Relaxed structures: ScAlN2

A uniaxial stress strained ScAlN2 along [001]. Positive strain is tensile. Indices refer to the conventional cell of the ordered crystal (C2/m). On the cubic axes of the simpler crystal in which Al and Sc aren't told apart, [001] is of the type <211>. The atoms and the rest of the lattice relaxed, so that the only stress is the imposed one.

ScAlN2 (C2/m), -1% uniaxial strain along [001], relaxed in PBEsol:
{"group": "C2/m", "cell": {"a": 10.043, "b": 3.029, "c": 5.206, "beta": 99.53}, "sites": [["Al", "4i", 0.1266, 0, 0.3766], ["N", "2a", 0, 0, 0], ["N", "2d", 0, 0.5, 0.5], ["N", "4i", 0.2447, 0.5, 0.2692], ["Sc", "4i", 0.1255, 0.5, 0.869]]}

ScAlN2 (C2/m), -2% uniaxial strain along [001], relaxed in PBEsol:
{"group": "C2/m", "cell": {"a": 10.06, "b": 3.037, "c": 5.153, "beta": 99.56}, "sites": [["Al", "4i", 0.1261, 0, 0.3758], ["N", "2a", 0, 0, 0], ["N", "2d", 0, 0.5, 0.5], ["N", "4i", 0.245, 0.5, 0.2691], ["Sc", "4i", 0.1259, 0.5, 0.8697]]}

ScAlN2 (C2/m), -3% uniaxial strain along [001], relaxed in PBEsol:
{"group": "C2/m", "cell": {"a": 10.076, "b": 3.046, "c": 5.101, "beta": 99.55}, "sites": [["Al", "4i", 0.1256, 0, 0.3752], ["N", "2a", 0, 0, 0], ["N", "2d", 0, 0.5, 0.5], ["N", "4i", 0.2453, 0.5, 0.2692], ["Sc", "4i", 0.1262, 0.5, 0.8703]]}

ScAlN2 (C2/m), -3% uniaxial strain along [001], other dimensions held, relaxed in PBEsol:
{"group": "C2/m", "cell": {"a": 10.017, "b": 3.022, "c": 5.101, "beta": 99.19}, "sites": [["Al", "4i", 0.1254, 0, 0.3753], ["N", "2a", 0, 0, 0], ["N", "2d", 0, 0.5, 0.5], ["N", "4i", 0.2448, 0.5, 0.2691], ["Sc", "4i", 0.1264, 0.5, 0.8699]]}
